Relaxed structures: HfZr2CrN4

In HfZr2CrN4, one Cr atom in 4 was replaced by Co, Ni or Mo. All runs used one cell of 32 atoms, in which the atoms and the lattice relaxed.

HfZr2CrN4 (R3m), spin-polarized, relaxed in PBE (VASP):
{"group": "R3m", "cell": {"a": 3.195, "c": 30.288}, "sites": [["Cr", "3a", 0, 0, 0.8757], ["Hf", "3a", 0, 0, 0.1303], ["N", "3a", 0, 0, 0.243], ["N", "3a", 0, 0, 0.5044], ["N", "3a", 0, 0, 0.7552], ["N", "3a", 0, 0, 0.9965], ["Zr", "3a", 0, 0, 0.3752], ["Zr", "3a", 0, 0, 0.6197]]}

Ni substituting for Cr in HfZr2CrN4 (R3m), 1 in 4, spin-polarized, relaxed in PBE (VASP):
{"group": "R3m", "cell": {"a": 6.416, "c": 30.481}, "sites": [["Cr", "9b", 0.1672, 0.3344, 0.2081], ["Hf", "3a", 0, 0, 0.1272], ["Hf", "9b", 0.1687, 0.3373, 0.4644], ["N", "3a", 0, 0, 0.2428], ["N", "3a", 0, 0, 0.5035], ["N", "3a", 0, 0, 0.755], ["N", "3a", 0, 0, 0.9973], ["N", "9b", 0.0033, 0.5017, 0.9966], ["N", "9b", 0.0156, 0.5078, 0.2441], ["N", "9b", 0.1693, 0.3387, 0.0873], ["N", "9b", 0.1735, 0.3471, 0.8339], ["Ni", "3a", 0, 0, 0.8929], ["Zr", "3a", 0, 0, 0.3749], ["Zr", "3a", 0, 0, 0.6213], ["Zr", "9b", 0.0002, 0.5001, 0.6195], ["Zr", "9b", 0.0011, 0.5006, 0.3747]]}

Mo substituting for Cr in HfZr2CrN4 (R3m), 1 in 4, spin-polarized, relaxed in PBE (VASP):
{"group": "R3m", "cell": {"a": 6.42, "c": 30.353}, "sites": [["Cr", "9b", 0.0001, 0.5, 0.1245], ["Hf", "3a", 0, 0, 0.8714], ["Hf", "9b", 0.0016, 0.5008, 0.8698], ["Mo", "3a", 0, 0, 0.1218], ["N", "3a", 0, 0, 0.0027], ["N", "3a", 0, 0, 0.245], ["N", "3a", 0, 0, 0.4963], ["N", "3a", 0, 0, 0.7565], ["N", "9b", 0.0029, 0.5014, 0.2452], ["N", "9b", 0.0099, 0.505, 0.4967], ["N", "9b", 0.1676, 0.3351, 0.3365], ["N", "9b", 0.1737, 0.3474, 0.0898], ["Zr", "3a", 0, 0, 0.3785], ["Zr", "3a", 0, 0, 0.6248], ["Zr", "9b", 0, 0.5, 0.6246], ["Zr", "9b", 0.1686, 0.3372, 0.714]]}
